Relaxed structures: MgZnO2

Shear strain was applied to MgZnO2 between [100] and [001]. The strain is the decrease of the right angle between them, in hundredths of a radian. Indices refer to the conventional cell of the ordered crystal (P-4m2). On the cubic axes of the simpler crystal in which Mg and Zn aren't told apart, [001] is of the type <100> and [100] is of the type <110>. Only the atoms relaxed in the strained cells.

MgZnO2 (P-4m2), +1.5% shear strain between [100] and [001], relaxed in PBE (VASP):
{"group": "Pm", "cell": {"a": 3.284, "b": 3.284, "c": 4.551, "beta": 90.86}, "sites": [["Mg", "1a", 0.9981, 0, 0], ["O", "1a", 0.502, 0, 0.245], ["O", "1b", 0.0022, 0.5, 0.7551], ["Zn", "1b", 0.4977, 0.5, 0.5]]}

MgZnO2 (P-4m2), +3% shear strain between [100] and [001], relaxed in PBE (VASP):
{"group": "Pm", "cell": {"a": 3.285, "b": 3.284, "c": 4.551, "beta": 91.72}, "sites": [["Mg", "1a", 0.9962, 0, 0.9999], ["O", "1a", 0.504, 0, 0.245], ["O", "1b", 0.0043, 0.5, 0.7551], ["Zn", "1b", 0.4955, 0.5, 0.4999]]}

MgZnO2 (P-4m2), +4.5% shear strain between [100] and [001], relaxed in PBE (VASP):
{"group": "Pm", "cell": {"a": 3.285, "b": 3.284, "c": 4.552, "beta": 92.58}, "sites": [["Mg", "1a", 0.9942, 0, 0.9998], ["O", "1a", 0.506, 0, 0.2452], ["O", "1b", 0.0065, 0.5, 0.7552], ["Zn", "1b", 0.4933, 0.5, 0.4998]]}
